Crystal record: ScNbSi2 (Cmmm)

ScNbSi2 was derived from ScVSi2 (Pmm2; itself made from TiSi by substitution) by replacing V by Nb.

GPAW relaxed the cell in PBE, with GPAW's PBE PAW data sets, plane waves to 550 eV, Gaussian smearing of 0.1 eV. A copy was also relaxed with the machine-learned potential PET-OMat-S.

Computing times, on virtual CPUs of a shared server
Method | k-points | One run
PBE (GPAW) | 9×5×9 | 5.9 min on 2 CPUs
PET-OMat-S | n/a | under 1 s on 1 CPU
One run is the wall time to compute the 8-atom cell from scratch, at fixed geometry with those k-points, plus any analysis of its bands, orbitals and charges, which differs between methods.

The cell's proportions changed by 24% as it relaxed. A machine-learned potential finds that this structure, once disturbed, distorts and gains at least 170 meV per atom. The density of states is a broadened average over interpolated bands, and can be 20% or more from the value at the Fermi level itself.

The crystal is orthorhombic (Cmmm). Its 8-atom cell in POSCAR format:
ScNbSi2
1.0
4.6453 0 0
0 7.7524 0
0 0 3.7209
Si Sc Nb
4 2 2
Direct
0 0.7599 0.5507
0 0.2401 0.5507
0.5 0.2401 0.0508
0.5 0.7599 0.0508
0 0.5 0.0508
0.5 0.5 0.5508
0.5 0 0.5508
0 0 0.0507

Method | Formation energy (eV/atom) | Volume per atom (Å³) | Density of states within 0.4 eV of E_F (states/eV per atom)
PBE | −0.394 | 16.75 | 0.72
PET-OMat-S | −0.375 | 16.94 | n/a

It has no band gap in PBE, and the states at the Fermi level are mainly Sc d and Nb d.

At 0 K, PET-OMat-S finds it unstable, with imaginary vibration at the zone centre (down to 69i cm⁻¹).